Relaxed structures: IrRh2

In IrRh2, every Ir atom was replaced by Ni, Ru or Pd. Each began in the structure of IrRh2, and the atoms and the lattice relaxed within its symmetry.

IrRh2 (Immm), relaxed in SCAN+rVV10 (VASP):
{"group": "Immm", "cell": {"a": 2.669, "b": 3.782, "c": 8.004}, "sites": [["Ir", "2a", 0, 0, 0], ["Rh", "4i", 0, 0, 0.3357]]}

IrRh2 (Immm), relaxed in LDA (SIESTA):
{"group": "Immm", "cell": {"a": 2.672, "b": 3.77, "c": 8.001}, "sites": [["Ir", "2a", 0, 0, 0], ["Rh", "4i", 0, 0, 0.3348]]}

NiRh2 (Immm), relaxed in SCAN+rVV10 (VASP):
{"group": "Immm", "cell": {"a": 2.658, "b": 3.617, "c": 7.787}, "sites": [["Ni", "2a", 0, 0, 0], ["Rh", "4i", 0, 0, 0.3359]]}

NiRh2 (Immm), relaxed in LDA (SIESTA):
{"group": "Immm", "cell": {"a": 2.637, "b": 3.605, "c": 7.748}, "sites": [["Ni", "2a", 0, 0, 0], ["Rh", "4i", 0, 0, 0.3357]]}

RuRh2 (Immm), relaxed in SCAN+rVV10 (VASP):
{"group": "Immm", "cell": {"a": 2.665, "b": 3.769, "c": 8.005}, "sites": [["Rh", "4i", 0, 0, 0.3357], ["Ru", "2a", 0, 0, 0]]}

RuRh2 (Immm), relaxed in LDA (SIESTA):
{"group": "Immm", "cell": {"a": 2.656, "b": 3.754, "c": 7.971}, "sites": [["Rh", "4i", 0, 0, 0.3355], ["Ru", "2a", 0, 0, 0]]}

PdRh2 (Immm), relaxed in PBEsol (our DFT code):
{"group": "Immm", "cell": {"a": 2.706, "b": 3.795, "c": 8.086}, "sites": [["Pd", "2a", 0, 0, 0], ["Rh", "4i", 0, 0, 0.3307]]}

PdRh2 (Immm), relaxed in SCAN+rVV10 (VASP):
{"group": "Immm", "cell": {"a": 2.711, "b": 3.789, "c": 8.086}, "sites": [["Pd", "2a", 0, 0, 0], ["Rh", "4i", 0, 0, 0.3308]]}

PdRh2 (Immm), relaxed in LDA (SIESTA):
{"group": "Immm", "cell": {"a": 2.689, "b": 3.768, "c": 8.03}, "sites": [["Pd", "2a", 0, 0, 0], ["Rh", "4i", 0, 0, 0.331]]}

NiRh2 (Immm), held on the lattice of IrRh2, spin-polarized, relaxed in r2SCAN (our DFT code):
{"group": "Immm", "cell": {"a": 2.697, "b": 3.816, "c": 8.08}, "sites": [["Ni", "2a", 0, 0, 0], ["Rh", "4i", 0, 0, 0.336]]}

NiRh2 (Immm), held on the lattice of IrRh2, spin-polarized, relaxed in PBEsol (our DFT code):
{"group": "Immm", "cell": {"a": 2.685, "b": 3.798, "c": 8.042}, "sites": [["Ni", "2a", 0, 0, 0], ["Rh", "4i", 0, 0, 0.3346]]}

NiRh2 (Immm), held on the lattice of IrRh2, spin-polarized, relaxed in SCAN+rVV10 (VASP) (doubtful):
{"group": "Immm", "cell": {"a": 2.669, "b": 3.781, "c": 8.004}, "sites": [["Ni", "2a", 0, 0, 0], ["Rh", "4i", 0, 0, 0.3332]]}

NiRh2 (Immm), held on the lattice of IrRh2, spin-polarized, relaxed in LDA (SIESTA):
{"group": "Immm", "cell": {"a": 2.672, "b": 3.77, "c": 8.001}, "sites": [["Ni", "2a", 0, 0, 0], ["Rh", "4i", 0, 0, 0.3349]]}
